Monoclinic SnGe7SeTe7 from first principles

The starting structure is that of GeTe (Fm-3m), with 1/8 of the Ge replaced by Sn and 1/8 of the Te replaced by Se in one ordered arrangement.

Method
VASP relaxed the cell in r2SCAN, with PBE PAW potentials (Ge_d, Se, Sn_d, Te), a 500 eV cutoff, Gaussian smearing of 0.02 eV. That geometry also served for the hybrid HSE06 (VASP). A copy was also relaxed with PBEsol (VASP).

Computing times, on virtual CPUs of a shared AMD EPYC server
Method | k-points | One run
r2SCAN (VASP) | 6×6×2 | not given
r2SCAN (GPAW) | 6×6×2 | 22 min on 8 CPUs
PBEsol (VASP) | 6×6×2 | not given
TASK (GPAW) | 6×6×2 | 19 min on 8 CPUs
PBEsol0 (VASP) | 3×3×1 | not given
HSE06 (VASP) | 3×3×1 | not given
One run is the wall time to compute the 16-atom cell from scratch, at fixed geometry with those k-points, plus any analysis of its bands, orbitals and charges, which differs between methods.

Spin-orbit coupling is left out of the properties listed below, though the crystal holds Te.

Properties
Band gap (eV): r2SCAN gives 0.30, HSE06 gives 0.46, PBEsol gives 0.02
Formation energy (eV/atom): r2SCAN gives −0.068, PBEsol gives −0.126
Volume per atom (Å³): r2SCAN gives 28.21, PBEsol gives 26.34
Harmonic-mean electron mass (m_e): r2SCAN gives 0.277

In r2SCAN the gap is direct.

Stability
At 0 K, the machine-learned potential PET-OMat-S finds no imaginary vibration in a supercell of 64 atoms.

Structure
data_SnGe7SeTe7
_symmetry_space_group_name_H-M 'Cm'
_symmetry_Int_Tables_number 8
_cell_length_a 15.02
_cell_length_b 4.191
_cell_length_c 14.516
_cell_angle_alpha 90
_cell_angle_beta 98.92
_cell_angle_gamma 90
loop_
_atom_site_label
_atom_site_fract_x
_atom_site_fract_y
_atom_site_fract_z
Ge1 0.0193 0 0.0037
Ge2 0.2663 0 0.8702
Ge3 0.5114 0 0.7602
Ge4 0.7598 0 0.64
Ge5 0.2642 0 0.378
Ge6 0.5166 0 0.2491
Ge7 0.7682 0 0.1213
Se1 0.8494 0 0.8066
Sn1 0.0047 0 0.4988
Te1 0.1081 0 0.6942
Te2 0.3543 0 0.5665
Te3 0.6176 0 0.4286
Te4 0.8616 0 0.3071
Te5 0.1152 0 0.1827
Te6 0.3652 0 0.0549
Te7 0.618 0 0.9382